BaSe3 (Pc)

The starting structure is a calculated one from the Alexandria database (agm002315354).

The geometry is from PBEsol (our DFT code, 420 eV cutoff) under symmetry constraints. Values from the hybrid HSE06 (our DFT code), the hybrid r2SCANh+SOC (our DFT code) and r2SCAN (our DFT code) follow a separate relaxation.

Computing times, on virtual CPUs of a shared AMD EPYC server
Method | k-points | One run
PBEsol (our DFT code) | 7×4×5 | 1.8 min on 1 CPU
r2SCAN (our DFT code) | 7×4×5 | 1.7 min on 1 CPU
MS-PBEl (VASP) | 7×4×5 | not given
HSE06 (our DFT code) | 4×2×3 | 2.9 min on 1 CPU
r2SCANh+SOC (our DFT code) | 4×2×3 | 4 min on 16 CPUs
One run is the wall time to compute the 8-atom cell from scratch, at fixed geometry with those k-points, plus any analysis of its bands, orbitals and charges, which differs between methods. Semilocal runs correct the energies, forces and stresses of HSE06 (our DFT code) and r2SCANh+SOC (our DFT code) for a coarse k-mesh, and a single run's time leaves them out.

The r2SCANh+SOC k-mesh misses a band edge, which was reached by a step of 0.11 eV along the PBEsol bands. r2SCANh is a global hybrid on r2SCAN. The HSE06 k-mesh is coarse, which can put its gap about 0.1 eV off.

data_BaSe3
_symmetry_space_group_name_H-M 'Pc'
_symmetry_Int_Tables_number 7
_cell_length_a 5.121
_cell_length_b 7.778
_cell_length_c 7.899
_cell_angle_alpha 90
_cell_angle_beta 129.61
_cell_angle_gamma 90
loop_
_atom_site_label
_atom_site_fract_x
_atom_site_fract_y
_atom_site_fract_z
Se1 0.0191 0.1995 0.5329
Se2 0.4361 0.0949 0.4981
Se3 0.7141 0.4014 0.2394
Ba1 0.9751 0.2336 0.995

Ba has 7 Se at 3.22 to 3.47 Å.

At 0 K, PBEsol finds almost no stiffness against one strain, though PBEsol in the program VASP finds no imaginary vibration at the zone centre. The machine-learned potential PET-OMAD-S relaxes the crystal into a higher symmetry, or very nearly so.

Property | PBEsol | HSE06 | r2SCANh+SOC | r2SCAN
Band gap (eV) | 0.46 | 1.64 | 1.48 | 1.00
Formation energy (eV/atom) | −1.030 | −1.160 | n/a | −1.205
Volume per atom (Å³) | 30.30 | 32.82 | 32.59 | 32.59
Bulk modulus (GPa) | n/a | n/a | n/a | 25
Harmonic-mean electron mass (m_e) | 0.161 | n/a | n/a | n/a
Harmonic-mean hole mass (m_e) | 0.18 | 0.80 | n/a | 0.70
Shear modulus (GPa) | n/a | n/a | n/a | 7

In PBEsol the gap is direct; the valence edge is mainly Se p; the conduction edge is mainly Se p.

A sample of this composition has been made, with a cell that fits P-421m (Hulliger et al., 1981).